Relaxed structures: Ti2Ag

The amount of Cd in Ti2Ag was varied, by putting it in place of one Ti atom in cells of 27, 15 and 6 atoms. In each cell the atoms and the lattice relaxed.

Ti2Ag (I4/mmm), relaxed in WC (Quantum ESPRESSO):
{"group": "I4/mmm", "cell": {"a": 2.908, "c": 11.814}, "sites": [["Ag", "2a", 0, 0, 0], ["Ti", "4e", 0, 0, 0.3287]]}

Ti2Ag (I4/mmm), relaxed in LDA (CP2K):
{"group": "I4/mmm", "cell": {"a": 2.867, "c": 11.759}, "sites": [["Ag", "2a", 0, 0, 0], ["Ti", "4e", 0, 0, 0.3287]]}

Cd substituting for Ti in Ti2Ag (I4/mmm), 5.56% Cd, relaxed in r2SCAN (our DFT code):
{"group": "I4mm", "cell": {"a": 8.795, "c": 11.996}, "sites": [["Ag", "2a", 0, 0, 0.6711], ["Ag", "8c", 0.1696, 0.1696, 0.1667], ["Ag", "8d", 0, 0.3334, 0.6654], ["Cd", "2a", 0, 0, 0.0025], ["Ti", "2a", 0, 0, 0.3349], ["Ti", "8c", 0.1641, 0.1641, 0.4935], ["Ti", "8c", 0.1697, 0.1697, 0.8375], ["Ti", "8d", 0, 0.3341, 0.996], ["Ti", "8d", 0, 0.3342, 0.3387]]}

Cd substituting for Ti in Ti2Ag (I4/mmm), 5.56% Cd, relaxed in PBEsol (our DFT code):
{"group": "I4mm", "cell": {"a": 8.699, "c": 11.914}, "sites": [["Ag", "2a", 0, 0, 0.6716], ["Ag", "8c", 0.1695, 0.1695, 0.1664], ["Ag", "8d", 0, 0.3331, 0.6656], ["Cd", "2a", 0, 0, 0.0022], ["Ti", "2a", 0, 0, 0.3343], ["Ti", "8c", 0.1639, 0.1639, 0.4937], ["Ti", "8c", 0.1702, 0.1702, 0.8376], ["Ti", "8d", 0, 0.3343, 0.3384], ["Ti", "8d", 0, 0.3345, 0.9963]]}

Cd substituting for Ti in Ti2Ag (I4/mmm), 5.56% Cd, relaxed in HSE06 (our DFT code):
{"group": "I4mm", "cell": {"a": 8.8, "c": 12.025}, "sites": [["Ag", "2a", 0, 0, 0.671], ["Ag", "8c", 0.1697, 0.1697, 0.1672], ["Ag", "8d", 0, 0.3337, 0.665], ["Cd", "2a", 0, 0, 0.0032], ["Ti", "2a", 0, 0, 0.3374], ["Ti", "8c", 0.1644, 0.1644, 0.4919], ["Ti", "8c", 0.1691, 0.1691, 0.8388], ["Ti", "8d", 0, 0.3339, 0.3403], ["Ti", "8d", 0, 0.334, 0.9939]]}

Cd substituting for Ti in Ti2Ag (I4/mmm), 5.56% Cd, relaxed in HSEsol (our DFT code):
{"group": "I4mm", "cell": {"a": 8.713, "c": 11.877}, "sites": [["Ag", "2a", 0, 0, 0.671], ["Ag", "8c", 0.1697, 0.1697, 0.167], ["Ag", "8d", 0, 0.3336, 0.665], ["Cd", "2a", 0, 0, 0.0035], ["Ti", "2a", 0, 0, 0.3362], ["Ti", "8c", 0.1643, 0.1643, 0.4926], ["Ti", "8c", 0.1691, 0.1691, 0.8382], ["Ti", "8d", 0, 0.3339, 0.9949], ["Ti", "8d", 0, 0.3342, 0.3397]]}

Cd substituting for Ti in Ti2Ag (I4/mmm), 5.56% Cd, relaxed in LDA (CP2K):
{"group": "I4mm", "cell": {"a": 8.62, "c": 11.789}, "sites": [["Ag", "2a", 0, 0, 0.6721], ["Ag", "8c", 0.1698, 0.1698, 0.1667], ["Ag", "8d", 0, 0.3329, 0.6654], ["Cd", "2a", 0, 0, 0.0024], ["Ti", "2a", 0, 0, 0.3336], ["Ti", "8c", 0.1637, 0.1637, 0.4937], ["Ti", "8c", 0.1703, 0.1703, 0.8376], ["Ti", "8d", 0, 0.3345, 0.9965], ["Ti", "8d", 0, 0.3345, 0.3382]]}

Cd substituting for Ti in Ti2Ag (I4/mmm), 10% Cd, relaxed in r2SCAN (our DFT code):
{"group": "I4", "cell": {"a": 6.55, "c": 12.069}, "sites": [["Ag", "2a", 0, 0, 0.8001], ["Ag", "8c", 0.101, 0.6955, 0.2996], ["Cd", "2a", 0, 0, 0.1351], ["Ti", "2a", 0, 0, 0.4702], ["Ti", "8c", 0.1002, 0.6944, 0.9711], ["Ti", "8c", 0.1028, 0.7027, 0.6279]]}

Cd substituting for Ti in Ti2Ag (I4/mmm), 10% Cd, relaxed in PBEsol (our DFT code):
{"group": "I4", "cell": {"a": 6.486, "c": 11.96}, "sites": [["Ag", "2a", 0, 0, 0.8008], ["Ag", "8c", 0.1012, 0.6956, 0.2996], ["Cd", "2a", 0, 0, 0.1351], ["Ti", "2a", 0, 0, 0.4695], ["Ti", "8c", 0.1003, 0.6938, 0.9708], ["Ti", "8c", 0.1024, 0.7032, 0.6282]]}

Cd substituting for Ti in Ti2Ag (I4/mmm), 10% Cd, relaxed in HSE06 (our DFT code):
{"group": "I4", "cell": {"a": 6.553, "c": 12.122}, "sites": [["Ag", "2a", 0, 0, 0.7993], ["Ag", "8c", 0.1009, 0.6954, 0.2998], ["Cd", "2a", 0, 0, 0.1355], ["Ti", "2a", 0, 0, 0.4723], ["Ti", "8c", 0.1002, 0.6953, 0.9725], ["Ti", "8c", 0.1026, 0.7021, 0.6259]]}

Cd substituting for Ti in Ti2Ag (I4/mmm), 10% Cd, relaxed in HSEsol (our DFT code):
{"group": "I4", "cell": {"a": 6.487, "c": 11.967}, "sites": [["Ag", "2a", 0, 0, 0.7993], ["Ag", "8c", 0.1008, 0.6953, 0.2996], ["Cd", "2a", 0, 0, 0.1359], ["Ti", "2a", 0, 0, 0.4714], ["Ti", "8c", 0.1002, 0.6953, 0.972], ["Ti", "8c", 0.1029, 0.7023, 0.6268]]}

Cd substituting for Ti in Ti2Ag (I4/mmm), 10% Cd, relaxed in LDA (CP2K):
{"group": "I4", "cell": {"a": 6.43, "c": 11.833}, "sites": [["Ag", "2a", 0, 0, 0.201], ["Ag", "8c", 0.1016, 0.6952, 0.6997], ["Cd", "2a", 0, 0, 0.5352], ["Ti", "2a", 0, 0, 0.869], ["Ti", "8c", 0.1003, 0.6934, 0.3707], ["Ti", "8c", 0.1023, 0.7035, 0.0283]]}

Cd substituting for Ti in Ti2Ag (I4/mmm), 25% Cd, relaxed in r2SCAN (our DFT code):
6
Lattice="-2.9195 -2.9195 0 -2.9082 2.9082 0 1.4541 -1.4541 -6.1798" pbc="T T T"
Ag -1.46 -1.46 -6.147
Ti -2.914 -0.006 -4.134
Ti 0 0 -4.059
Ti -1.454 1.454 -2.144
Cd -1.46 -1.46 -2.049
Ag 0 0 -0.007

Cd substituting for Ti in Ti2Ag (I4/mmm), 25% Cd, relaxed in PBEsol (our DFT code):
6
Lattice="-2.8903 -2.8903 0 -2.8785 2.8785 0 1.4392 -1.4392 -6.1156" pbc="T T T"
Ag -1.445 -1.445 -6.083
Ti -2.884 -0.006 -4.099
Ti 0 0 -4.022
Ti -1.439 1.439 -2.11
Cd -1.445 -1.445 -2.025
Ag 0 0 -0.008

Cd substituting for Ti in Ti2Ag (I4/mmm), 25% Cd, relaxed in WC (Quantum ESPRESSO):
6
Lattice="-2.8942 -2.8942 0 -2.8822 2.8822 0 1.4411 -1.4411 -6.1148" pbc="T T T"
Ag -1.447 -1.447 -6.079
Ti -2.888 -0.006 -4.1
Ti 0 0 -4.023
Ti -1.441 1.441 -2.108
Cd -1.447 -1.447 -2.027
Ag 0 0 -0.007

Cd substituting for Ti in Ti2Ag (I4/mmm), 25% Cd, relaxed in HSE06 (our DFT code):
6
Lattice="-2.9277 -2.9277 0 -2.9099 2.9099 0 1.455 -1.455 -6.2181" pbc="T T T"
Ag -1.464 -1.464 -6.183
Ti -2.919 -0.009 -4.138
Ti 0 0 -4.065
Ti -1.455 1.455 -2.201
Cd -1.464 -1.464 -2.061
Ag 0 0 -0.007

Cd substituting for Ti in Ti2Ag (I4/mmm), 25% Cd, relaxed in HSEsol (our DFT code):
6
Lattice="-2.8948 -2.8948 0 -2.8773 2.8773 0 1.4386 -1.4386 -6.1337" pbc="T T T"
Ag -1.447 -1.447 -6.104
Ti -2.886 -0.009 -4.091
Ti 0 0 -4.015
Ti -1.439 1.439 -2.153
Cd -1.447 -1.447 -2.028
Ag 0 0 -0.011

Cd substituting for Ti in Ti2Ag (I4/mmm), 25% Cd, relaxed in LDA (CP2K):
6
Lattice="-2.8672 -2.8672 0 -2.852 2.852 0 1.426 -1.426 -6.0654" pbc="T T T"
Ag -1.434 -1.434 -6.027
Ti -2.86 -0.008 -4.071
Ti 0 0 -3.993
Ti -1.426 1.426 -2.094
Cd -1.434 -1.434 -2.007
Ag 0 0 -0.004
